Monoclinic In8AlGaP4Sb6 from first principles

In8AlGaP4Sb6 was derived from In4AlAs2Sb3 (Imm2; itself made from InSb by substitution) by replacing As by P, then replacing 50% of the Al by Ga in an ordered pattern.

Method
The geometry is from r2SCAN (VASP, 450 eV cutoff) under symmetry constraints. Single-point runs followed with the hybrid HSE06 (VASP). Values from PBEsol (VASP) follow a separate relaxation.

Computing times, on virtual CPUs of a shared AMD EPYC server
Method | k-points | One run
r2SCAN (VASP) | 3×3×3 | 3.4 min on 6 CPUs
PBEsol (VASP) | 3×3×3 | 4.7 min on 2 CPUs
OFR2 (VASP) | 3×3×3 | 5.3 min on 2 CPUs
r2SCAN+D3(BJ) (VASP) | 3×3×3 | 10 min on 2 CPUs
HSE06 (VASP) | 2×2×2 | 5.8 min on 16 CPUs
One run is the wall time to compute the 20-atom cell from scratch, at fixed geometry with those k-points, plus any analysis of its bands, orbitals and charges, which differs between methods.

Spin-orbit coupling is left out of the properties listed below, though the crystal holds Sb. The formation energy's elemental references include orthorhombic P.

Properties
Property | r2SCAN | HSE06 | PBEsol
Band gap (eV) | 0.19 | 0.47 | 0.00
Formation energy (eV/atom) | −0.253 | n/a | −0.098
Volume per atom (Å³) | 29.92 | n/a | 29.55

The r2SCAN gap is so narrow that the bands may be crossed or inverted.

Stability
At 0 K, the machine-learned potential MACE-MPA-0 finds no imaginary vibration in a supercell of 80 atoms.

Structure
The crystal is monoclinic (C2). Its primitive cell in POSCAR format:
In8AlGaP4Sb6
1.0
-4.3826 4.4039 0
-4.382 -4.4033 0
2.191 2.2016 15.5039
Ga Al P In Sb
1 1 4 8 6
Direct
0.5 0.3113 0.6226
0 0.8132 0.6264
0.7501 0.601 0.7017
0.2499 0.1007 0.7017
0.7501 0.191 0.8821
0.2499 0.6911 0.8821
0 0.9861 0.9722
0.5 0.4861 0.9721
0 0.396 0.7919
0.5 0.896 0.7919
0 0.2081 0.4163
0.5 0.7081 0.4163
0.5 0.097 0.1941
0 0.597 0.194
0.751 0.013 0.528
0.249 0.515 0.528
0.7501 0.4029 0.3056
0.2499 0.9027 0.3056
0.75 0.7918 0.0836
0.25 0.2918 0.0836